Relaxed structures: MoReS2Te2

The amount of Bi in MoReS2Te2 was varied, by putting it in place of one Te atom (next to 2 Mo and 1 Re) in cells of 24 and 12 atoms. In each cell the atoms and the lattice relaxed.

Bi substituting for Te (next to 2 Mo and 1 Re) in MoReS2Te2 (Imm2), 12.5% Bi, relaxed in r2SCAN (VASP):
24
Lattice="0 -7.0332 -0.1443 -7.4284 0 0 0 -0.2079 -10.3009" pbc="T T T"
Re 0 -5.935 -9.478
Re 0 -1.631 -9.343
Te -5.689 -3.788 -8.988
Te -1.739 -3.788 -8.988
S -5.563 -0.257 -9.009
S -1.865 -0.257 -9.009
Bi 0 -5.433 -6.599
Te 0 -1.912 -6.557
S -3.714 -5.418 -6.506
S -3.714 -1.708 -6.496
Mo -5.101 -3.564 -6.169
Mo -2.328 -3.564 -6.169
Re -3.714 -4.92 -4.213
Re -3.714 -2.163 -4.187
Te -5.499 -7.044 -4.003
Te -1.929 -7.044 -4.003
S -5.585 -3.543 -3.884
S -1.843 -3.543 -3.884
Te -3.714 -5.351 -1.469
S 0 -5.221 -1.461
Te -3.714 -1.78 -1.414
S 0 -1.9 -1.349
Mo -6.031 -0.047 -1.009
Mo -1.397 -0.047 -1.009

Bi substituting for Te (next to 2 Mo and 1 Re) in MoReS2Te2 (Imm2), 12.5% Bi, relaxed in PBEsol (VASP):
24
Lattice="0 -6.9613 -0.1354 -7.3207 0 0 0 -0.1955 -10.1591" pbc="T T T"
Re 0 -5.851 -9.335
Re 0 -1.604 -9.214
Te -5.585 -3.734 -8.875
Te -1.735 -3.734 -8.875
S -5.457 -0.239 -8.865
S -1.864 -0.239 -8.865
Bi 0 -5.389 -6.469
Te 0 -1.892 -6.459
S -3.66 -5.381 -6.435
S -3.66 -1.672 -6.426
Mo -5.04 -3.528 -6.092
Mo -2.28 -3.528 -6.092
Re -3.66 -4.873 -4.149
Re -3.66 -2.135 -4.127
Te -5.431 -6.972 -3.943
Te -1.89 -6.972 -3.943
S -5.531 -3.505 -3.811
S -1.79 -3.505 -3.811
S 0 -5.145 -1.454
Te -3.66 -5.287 -1.424
S 0 -1.894 -1.352
Te -3.66 -1.761 -1.376
Mo -5.929 -0.041 -1.003
Mo -1.392 -0.041 -1.003

Bi substituting for Te (next to 2 Mo and 1 Re) in MoReS2Te2 (Imm2), 25% Bi, relaxed in r2SCAN (VASP):
12
Lattice="0 -7.0139 -0.2208 -3.7455 3.6657 5.2768 -3.7455 -3.6657 -5.2768" pbc="T T T"
Re -3.746 -9.292 -4.503
Re -3.746 -5.014 -4.305
Te -3.746 -5.355 -1.535
Bi -3.746 -1.829 -1.4
Mo -6.102 -7.008 -1.2
Mo -1.389 -7.008 -1.2
Te -5.732 -3.487 1.244
Te -1.759 -3.487 1.244
S -5.625 0.027 1.313
S -1.867 0.027 1.313
S -3.746 -1.481 3.755
S -3.746 1.821 3.95

Bi substituting for Te (next to 2 Mo and 1 Re) in MoReS2Te2 (Imm2), 25% Bi, relaxed in PBEsol (VASP):
12
Lattice="0 -6.939 -0.216 -3.6921 3.6251 5.2054 -3.6921 -3.6251 -5.2054" pbc="T T T"
Re -3.692 -9.182 -4.438
Re -3.692 -4.96 -4.247
Te -3.692 -5.3 -1.505
Bi -3.692 -1.836 -1.347
Mo -6.001 -6.93 -1.194
Mo -1.383 -6.93 -1.194
Te -5.634 -3.448 1.224
Te -1.75 -3.448 1.224
S -5.518 0.03 1.31
S -1.866 0.03 1.31
S -3.692 -1.446 3.686
S -3.692 1.784 3.875
